Relaxed structures: TaSe2

In TaSe2, one Ta atom in 8 was replaced by Sr, Te or Au. All runs used one cell of 24 atoms, in which the atoms and the lattice relaxed.

TaSe2 (P63/mmc), relaxed in optB88-vdW (CP2K):
{"group": "P6_3/mmc", "cell": {"a": 3.481, "c": 13.202}, "sites": [["Se", "4f", "1/3", "2/3", 0.6226], ["Ta", "2c", "1/3", "2/3", 0.25]]}

Sr substituting for Ta in TaSe2 (P63/mmc), 1 in 8, relaxed in r2SCAN+D3(BJ) (our DFT code):
{"group": "P-6m2", "cell": {"a": 7.088, "c": 12.875}, "sites": [["Se", "2g", 0, 0, 0.378], ["Se", "2i", "2/3", "1/3", 0.1204], ["Se", "6n", 0.1819, 0.3639, 0.1358], ["Se", "6n", 0.5021, 0.0043, 0.3718], ["Sr", "1a", 0, 0, 0], ["Ta", "1f", "2/3", "1/3", 0.5], ["Ta", "3j", 0.0256, 0.5128, 0], ["Ta", "3k", 0.1746, 0.3493, 0.5]]}

Sr substituting for Ta in TaSe2 (P63/mmc), 1 in 8, relaxed in rVV10 (our DFT code):
{"group": "P-6m2", "cell": {"a": 7.189, "c": 12.928}, "sites": [["Se", "2g", 0, 0, 0.3761], ["Se", "2i", "2/3", "1/3", 0.1218], ["Se", "6n", 0.1816, 0.3632, 0.138], ["Se", "6n", 0.5021, 0.0041, 0.37], ["Sr", "1a", 0, 0, 0], ["Ta", "1f", "2/3", "1/3", 0.5], ["Ta", "3j", 0.0267, 0.5134, 0], ["Ta", "3k", 0.1743, 0.3486, 0.5]]}

Sr substituting for Ta in TaSe2 (P63/mmc), 1 in 8, relaxed in HSE06+D3(BJ) (our DFT code):
{"group": "P-6m2", "cell": {"a": 6.977, "c": 12.34}, "sites": [["Se", "2g", 0, 0, 0.3729], ["Se", "2i", "2/3", "1/3", 0.125], ["Se", "6n", 0.1812, 0.3624, 0.1417], ["Se", "6n", 0.5026, 0.0053, 0.3661], ["Sr", "1a", 0, 0, 0], ["Ta", "1f", "2/3", "1/3", 0.5], ["Ta", "3j", 0.026, 0.513, 0], ["Ta", "3k", 0.1749, 0.3498, 0.5]]}

Sr substituting for Ta in TaSe2 (P63/mmc), 1 in 8, relaxed in optB88-vdW (CP2K):
{"group": "P-6m2", "cell": {"a": 7.15, "c": 13.108}, "sites": [["Se", "2g", 0, 0, 0.3777], ["Se", "2i", "2/3", "1/3", 0.1204], ["Se", "6n", 0.182, 0.364, 0.1352], ["Se", "6n", 0.5017, 0.0035, 0.3726], ["Sr", "1a", 0, 0, 0], ["Ta", "1f", "2/3", "1/3", 0.5], ["Ta", "3j", 0.0243, 0.5122, 0], ["Ta", "3k", 0.1733, 0.3466, 0.5]]}

Te substituting for Ta in TaSe2 (P63/mmc), 1 in 8, relaxed in r2SCAN+D3(BJ) (our DFT code):
{"group": "Amm2", "cell": {"a": 12.938, "b": 7.022, "c": 12.139}, "sites": [["Se", "4c", 0.1216, 0, 0.165], ["Se", "4c", 0.1284, 0, 0.6668], ["Se", "4c", 0.3715, 0, 0.8483], ["Se", "4c", 0.3757, 0, 0.3349], ["Se", "8f", 0.1284, 0.2476, 0.9139], ["Se", "8f", 0.3627, 0.2244, 0.0843], ["Ta", "2a", 0, 0, 0.3397], ["Ta", "2a", 0, 0, 0.8318], ["Ta", "2b", 0.5, 0, 0.1632], ["Ta", "4d", 0, 0.2379, 0.5775], ["Ta", "4e", 0.5, 0.2424, 0.9247], ["Te", "2b", 0.5, 0, 0.619]]}

Te substituting for Ta in TaSe2 (P63/mmc), 1 in 8, relaxed in rVV10 (our DFT code):
{"group": "Amm2", "cell": {"a": 13.011, "b": 7.139, "c": 12.311}, "sites": [["Se", "4c", 0.1232, 0, 0.1649], ["Se", "4c", 0.1299, 0, 0.6665], ["Se", "4c", 0.3703, 0, 0.8487], ["Se", "4c", 0.3741, 0, 0.3352], ["Se", "8f", 0.1301, 0.248, 0.9137], ["Se", "8f", 0.3602, 0.2231, 0.0843], ["Ta", "2a", 0, 0, 0.3392], ["Ta", "2a", 0, 0, 0.8321], ["Ta", "2b", 0.5, 0, 0.1632], ["Ta", "4d", 0, 0.2389, 0.5774], ["Ta", "4e", 0.5, 0.2432, 0.9251], ["Te", "2b", 0.5, 0, 0.6187]]}

Te substituting for Ta in TaSe2 (P63/mmc), 1 in 8, relaxed in HSE06+D3(BJ) (our DFT code) (doubtful: this method may have relaxed the cell to another structure than the given one):
{"group": "Amm2", "cell": {"a": 12.49, "b": 6.874, "c": 11.912}, "sites": [["Se", "4c", 0.126, 0, 0.836], ["Se", "4c", 0.1347, 0, 0.3336], ["Se", "4c", 0.3628, 0, 0.1573], ["Se", "4c", 0.3723, 0, 0.6637], ["Se", "8f", 0.1333, 0.2468, 0.0868], ["Se", "8f", 0.3604, 0.2305, 0.9181], ["Ta", "2a", 0, 0, 0.1705], ["Ta", "2a", 0, 0, 0.6612], ["Ta", "2b", 0.5, 0, 0.8387], ["Ta", "4d", 0, 0.2369, 0.4224], ["Ta", "4e", 0.5, 0.2355, 0.0772], ["Te", "2b", 0.5, 0, 0.3493]]}

Te substituting for Ta in TaSe2 (P63/mmc), 1 in 8, relaxed in optB88-vdW (CP2K):
{"group": "Amm2", "cell": {"a": 13.156, "b": 7.116, "c": 12.26}, "sites": [["Se", "4c", 0.1239, 0, 0.8343], ["Se", "4c", 0.1277, 0, 0.3485], ["Se", "4c", 0.3725, 0, 0.1654], ["Se", "4c", 0.3781, 0, 0.664], ["Se", "8f", 0.1376, 0.2219, 0.5828], ["Se", "8f", 0.3724, 0.2483, 0.4131], ["Ta", "2a", 0, 0, 0.6627], ["Ta", "2b", 0.5, 0, 0.3311], ["Ta", "2b", 0.5, 0, 0.8374], ["Ta", "4d", 0, 0.2435, 0.4242], ["Ta", "4e", 0.5, 0.2404, 0.0771], ["Te", "2a", 0, 0, 0.1188]]}

Au substituting for Ta in TaSe2 (P63/mmc), 1 in 8, relaxed in r2SCAN+D3(BJ) (our DFT code):
{"group": "P-6m2", "cell": {"a": 6.887, "c": 13.059}, "sites": [["Au", "1a", 0, 0, 0], ["Se", "2g", 0, 0, 0.3775], ["Se", "2i", "2/3", "1/3", 0.1234], ["Se", "6n", 0.1745, 0.349, 0.1327], ["Se", "6n", 0.5016, 0.0032, 0.3714], ["Ta", "1f", "2/3", "1/3", 0.5], ["Ta", "3j", 0.0176, 0.5088, 0], ["Ta", "3k", 0.1738, 0.3476, 0.5]]}

Au substituting for Ta in TaSe2 (P63/mmc), 1 in 8, relaxed in rVV10 (our DFT code):
{"group": "P-6m2", "cell": {"a": 6.987, "c": 13.144}, "sites": [["Au", "1a", 0, 0, 0], ["Se", "2g", 0, 0, 0.372], ["Se", "2i", "2/3", "1/3", 0.1251], ["Se", "6n", 0.1753, 0.3505, 0.1348], ["Se", "6n", 0.5004, 0.0009, 0.3709], ["Ta", "1f", "2/3", "1/3", 0.5], ["Ta", "3j", 0.0169, 0.5085, 0], ["Ta", "3k", 0.1679, 0.3358, 0.5]]}

Au substituting for Ta in TaSe2 (P63/mmc), 1 in 8, relaxed in HSE06+D3(BJ) (our DFT code):
{"group": "P-6m2", "cell": {"a": 6.762, "c": 12.545}, "sites": [["Au", "1a", 0, 0, 0], ["Se", "2g", 0, 0, 0.3728], ["Se", "2i", "2/3", "1/3", 0.1288], ["Se", "6n", 0.1744, 0.3489, 0.1389], ["Se", "6n", 0.5021, 0.0042, 0.3655], ["Ta", "1f", "2/3", "1/3", 0.5], ["Ta", "3j", 0.0168, 0.5084, 0], ["Ta", "3k", 0.1742, 0.3484, 0.5]]}

Au substituting for Ta in TaSe2 (P63/mmc), 1 in 8, relaxed in optB88-vdW (CP2K):
{"group": "P-6m2", "cell": {"a": 6.96, "c": 13.272}, "sites": [["Au", "1a", 0, 0, 0], ["Se", "2g", 0, 0, 0.3772], ["Se", "2i", "2/3", "1/3", 0.1233], ["Se", "6n", 0.1751, 0.3501, 0.1325], ["Se", "6n", 0.5013, 0.0026, 0.3721], ["Ta", "1f", "2/3", "1/3", 0.5], ["Ta", "3j", 0.0166, 0.5083, 0], ["Ta", "3k", 0.1726, 0.3452, 0.5]]}
